Crystal record: Ho2NiS4 (Pnma)

The starting structure is that of Er2PbSe4 (Pnma), with Er replaced by Ho, Pb replaced by Ni, and Se replaced by S.

VASP relaxed the atoms and the lattice in PBE, with PBE PAW potentials (S, Ni_pv, Ho_3), a 520 eV cutoff, Gaussian smearing of 0.05 eV and 2×6×2 k-points along the computed cell's own vectors. The spins are collinear and spin–orbit coupling is left out, so no moment has an orbital part. An atom's moment is the part within a sphere round it, so the atoms' moments needn't add up to the cell's. In a test, such moments on V to Ni lay typically 0.2 to 0.4 μB from measured ordered moments. In a test, a search of spin orders like the one below ended with antiparallel spins for three in four known antiferromagnets, and with parallel ones for seven in eight ferromagnets.

Computing times, on virtual CPUs of a shared server
Method | k-points | Work | Runs | Total CPU time
PBE (VASP) | 2×6×2 | 1 cell of 28 atoms, relaxed | 5 | 8.1 h
A total includes any relaxation, mostly from another method's geometry, and further runs for band edges, spin states, other properties or references, whose cells and meshes can differ.

The atoms moved far, or the cell changed much in shape, as it relaxed. So its bonds may not be those of the starting structure. The 4f electrons of Ho are frozen in the core, as in Ho³⁺, so no computed moment includes theirs. By Hund's rules the free ion has 10 μB, from spin and orbit together, and a crystal's field can lower that. The PBE formation energy is against the pure elements, each relaxed by the same method. It includes the fitted corrections of Wang et al. (2021) that the Materials Project uses: −0.503 eV for each S. In a test on known compounds, such values lay typically 0.05 eV per atom from measured enthalpies, and over 0.18 in one case of ten. It doesn't show whether the crystal is stable against other compounds.

The crystal is orthorhombic (Pnma). Its 28-atom cell in fractional coordinates:
a, b, c = 11.334, 3.696, 13.527 Å; α, β, γ = 90°, 90°, 90°
S 0.5686 0.25 0.929
S 0.6314 0.25 0.1982
S 0.1465 0.75 0.0163
S 0.9314 0.75 0.429
S 0.4314 0.75 0.071
S 0.6145 0.25 0.708
S 0.3686 0.75 0.8018
S 0.8535 0.25 0.9837
S 0.6465 0.75 0.4837
S 0.8686 0.75 0.6982
S 0.1314 0.25 0.3018
S 0.8855 0.75 0.208
S 0.3535 0.25 0.5163
S 0.0686 0.25 0.571
S 0.3855 0.75 0.292
S 0.1145 0.25 0.792
Ni 0.578 0.75 0.8218
Ni 0.422 0.25 0.1782
Ni 0.078 0.75 0.6782
Ni 0.922 0.25 0.3218
Ho 0.0301 0.25 0.1274
Ho 0.6811 0.75 0.0604
Ho 0.3189 0.25 0.9396
Ho 0.5301 0.25 0.3726
Ho 0.1811 0.75 0.4396
Ho 0.8189 0.25 0.5604
Ho 0.9699 0.75 0.8726
Ho 0.4699 0.75 0.6274

Spin moments in μB, without the 4f electrons of Ho, in the same order of atoms:
PBE: 0.04 0.08 0.00 0.04 0.04 0.08 0.08 0.00 0.00 0.08 0.08 0.08 0.00 0.04 0.08 0.08 0.87 0.87 0.87 0.87 0.03 0.04 0.04 0.03 0.04 0.04 0.03 0.03

Property | Method and value
Net spin moment of the 28-atom cell, without the 4f electrons of Ho | PBE gives 5.26 μB
Formation energy | PBE gives −1.710 eV/atom
Volume | PBE gives 20.24 Å³ per atom

In PBE the state given has parallel spins, and no gap or one of under 0.1 eV. Its spins started with sizes of 3 μB on Ni. The crystal was first relaxed from a start with parallel spins, and two other patterns of signs were then tried at that geometry. The first state is the one given. The nearest other had antiparallel spins that cancel, and lay 12 meV per atom of Ni above it. An order that wasn't tried may lie lower. The relaxation kept the symmetry of the atoms and their starting spins. Any distortions of under 0.02 Å were then averaged out.